Relaxed structures: Ba2NF

Biaxial strain was applied to Ba2NF in the (0001) plane. Positive strain is tensile. The atoms and the rest of the lattice relaxed, so that the only stress is the imposed one.

Ba2NF (R-3m), relaxed in optB88-vdW (VASP):
{"group": "R-3m", "cell": {"a": 3.987, "c": 19.888}, "sites": [["Ba", "6c", 0, 0, 0.2576], ["F", "3b", 0, 0, 0.5], ["N", "3a", 0, 0, 0]]}

Ba2NF (R-3m), relaxed in vdW-DF2 (VASP):
{"group": "R-3m", "cell": {"a": 4.093, "c": 20.271}, "sites": [["Ba", "6c", 0, 0, 0.2577], ["F", "3b", 0, 0, 0.5], ["N", "3a", 0, 0, 0]]}

Ba2NF (R-3m), relaxed in BLYP (SIESTA):
{"group": "R-3m", "cell": {"a": 4.072, "c": 20.366}, "sites": [["Ba", "6c", 0, 0, 0.2582], ["F", "3b", 0, 0, 0.5], ["N", "3a", 0, 0, 0]]}

Ba2NF (R-3m), +0.8% biaxial strain in the (0001) plane, relaxed in r2SCAN (our DFT code):
{"group": "R-3m", "cell": {"a": 4.026, "c": 19.762}, "sites": [["Ba", "6c", 0, 0, 0.2577], ["F", "3b", 0, 0, 0.5], ["N", "3a", 0, 0, 0]]}

Ba2NF (R-3m), +0.8% biaxial strain in the (0001) plane, relaxed in PBEsol (our DFT code):
{"group": "R-3m", "cell": {"a": 3.977, "c": 19.673}, "sites": [["Ba", "6c", 0, 0, 0.2577], ["F", "3b", 0, 0, 0.5], ["N", "3a", 0, 0, 0]]}

Ba2NF (R-3m), +0.8% biaxial strain in the (0001) plane, relaxed in optB88-vdW (VASP):
{"group": "R-3m", "cell": {"a": 4.019, "c": 19.73}, "sites": [["Ba", "6c", 0, 0, 0.2574], ["F", "3b", 0, 0, 0.5], ["N", "3a", 0, 0, 0]]}

Ba2NF (R-3m), +0.8% biaxial strain in the (0001) plane, relaxed in vdW-DF2 (VASP):
{"group": "R-3m", "cell": {"a": 4.126, "c": 20.133}, "sites": [["Ba", "6c", 0, 0, 0.2575], ["F", "3b", 0, 0, 0.5], ["N", "3a", 0, 0, 0]]}

Ba2NF (R-3m), +0.8% biaxial strain in the (0001) plane, relaxed in BLYP (SIESTA):
{"group": "R-3m", "cell": {"a": 4.105, "c": 20.243}, "sites": [["Ba", "6c", 0, 0, 0.2581], ["F", "3b", 0, 0, 0.5], ["N", "3a", 0, 0, 0]]}

Ba2NF (R-3m), +1.6% biaxial strain in the (0001) plane, relaxed in r2SCAN (our DFT code):
{"group": "R-3m", "cell": {"a": 4.058, "c": 19.605}, "sites": [["Ba", "6c", 0, 0, 0.2575], ["F", "3b", 0, 0, 0.5], ["N", "3a", 0, 0, 0]]}

Ba2NF (R-3m), +1.6% biaxial strain in the (0001) plane, relaxed in PBEsol (our DFT code):
{"group": "R-3m", "cell": {"a": 4.008, "c": 19.517}, "sites": [["Ba", "6c", 0, 0, 0.2575], ["F", "3b", 0, 0, 0.5], ["N", "3a", 0, 0, 0]]}

Ba2NF (R-3m), +1.6% biaxial strain in the (0001) plane, relaxed in optB88-vdW (VASP):
{"group": "R-3m", "cell": {"a": 4.051, "c": 19.571}, "sites": [["Ba", "6c", 0, 0, 0.2572], ["F", "3b", 0, 0, 0.5], ["N", "3a", 0, 0, 0]]}

Ba2NF (R-3m), +1.6% biaxial strain in the (0001) plane, relaxed in vdW-DF2 (VASP):
{"group": "R-3m", "cell": {"a": 4.159, "c": 19.994}, "sites": [["Ba", "6c", 0, 0, 0.2574], ["F", "3b", 0, 0, 0.5], ["N", "3a", 0, 0, 0]]}

Ba2NF (R-3m), +1.6% biaxial strain in the (0001) plane, relaxed in BLYP (SIESTA):
{"group": "R-3m", "cell": {"a": 4.138, "c": 20.12}, "sites": [["Ba", "6c", 0, 0, 0.258], ["F", "3b", 0, 0, 0.5], ["N", "3a", 0, 0, 0]]}

Ba2NF (R-3m), +2.4% biaxial strain in the (0001) plane, relaxed in r2SCAN (our DFT code):
{"group": "R-3m", "cell": {"a": 4.09, "c": 19.444}, "sites": [["Ba", "6c", 0, 0, 0.2573], ["F", "3b", 0, 0, 0.5], ["N", "3a", 0, 0, 0]]}

Ba2NF (R-3m), +2.4% biaxial strain in the (0001) plane, relaxed in PBEsol (our DFT code):
{"group": "R-3m", "cell": {"a": 4.04, "c": 19.358}, "sites": [["Ba", "6c", 0, 0, 0.2574], ["F", "3b", 0, 0, 0.5], ["N", "3a", 0, 0, 0]]}

Ba2NF (R-3m), +2.4% biaxial strain in the (0001) plane, relaxed in optB88-vdW (VASP):
{"group": "R-3m", "cell": {"a": 4.083, "c": 19.409}, "sites": [["Ba", "6c", 0, 0, 0.257], ["F", "3b", 0, 0, 0.5], ["N", "3a", 0, 0, 0]]}

Ba2NF (R-3m), +2.4% biaxial strain in the (0001) plane, relaxed in vdW-DF2 (VASP):
{"group": "R-3m", "cell": {"a": 4.192, "c": 19.852}, "sites": [["Ba", "6c", 0, 0, 0.2572], ["F", "3b", 0, 0, 0.5], ["N", "3a", 0, 0, 0]]}

Ba2NF (R-3m), +2.4% biaxial strain in the (0001) plane, relaxed in r2SCAN+D4 (our DFT code):
{"group": "R-3m", "cell": {"a": 4.08, "c": 19.362}, "sites": [["Ba", "6c", 0, 0, 0.2571], ["F", "3b", 0, 0, 0.5], ["N", "3a", 0, 0, 0]]}

Ba2NF (R-3m), +2.4% biaxial strain in the (0001) plane, relaxed in BLYP (SIESTA):
{"group": "R-3m", "cell": {"a": 4.171, "c": 19.993}, "sites": [["Ba", "6c", 0, 0, 0.2579], ["F", "3b", 0, 0, 0.5], ["N", "3a", 0, 0, 0]]}

Ba2NF (R-3m), +2.4% biaxial strain in the (0001) plane, other dimensions held, relaxed in r2SCAN (our DFT code):
{"group": "R-3m", "cell": {"a": 4.09, "c": 19.917}, "sites": [["Ba", "6c", 0, 0, 0.2583], ["F", "3b", 0, 0, 0.5], ["N", "3a", 0, 0, 0]]}

Ba2NF (R-3m), +2.4% biaxial strain in the (0001) plane, other dimensions held, relaxed in PBEsol (our DFT code):
{"group": "R-3m", "cell": {"a": 4.04, "c": 19.826}, "sites": [["Ba", "6c", 0, 0, 0.2584], ["F", "3b", 0, 0, 0.5], ["N", "3a", 0, 0, 0]]}

Ba2NF (R-3m), +2.4% biaxial strain in the (0001) plane, other dimensions held, relaxed in optB88-vdW (VASP):
{"group": "R-3m", "cell": {"a": 4.083, "c": 19.888}, "sites": [["Ba", "6c", 0, 0, 0.258], ["F", "3b", 0, 0, 0.5], ["N", "3a", 0, 0, 0]]}

Ba2NF (R-3m), +2.4% biaxial strain in the (0001) plane, other dimensions held, relaxed in vdW-DF2 (VASP):
{"group": "R-3m", "cell": {"a": 4.192, "c": 20.271}, "sites": [["Ba", "6c", 0, 0, 0.2581], ["F", "3b", 0, 0, 0.5], ["N", "3a", 0, 0, 0]]}

Ba2NF (R-3m), +2.4% biaxial strain in the (0001) plane, other dimensions held, relaxed in BLYP (SIESTA):
{"group": "R-3m", "cell": {"a": 4.171, "c": 20.359}, "sites": [["Ba", "6c", 0, 0, 0.2586], ["F", "3b", 0, 0, 0.5], ["N", "3a", 0, 0, 0]]}
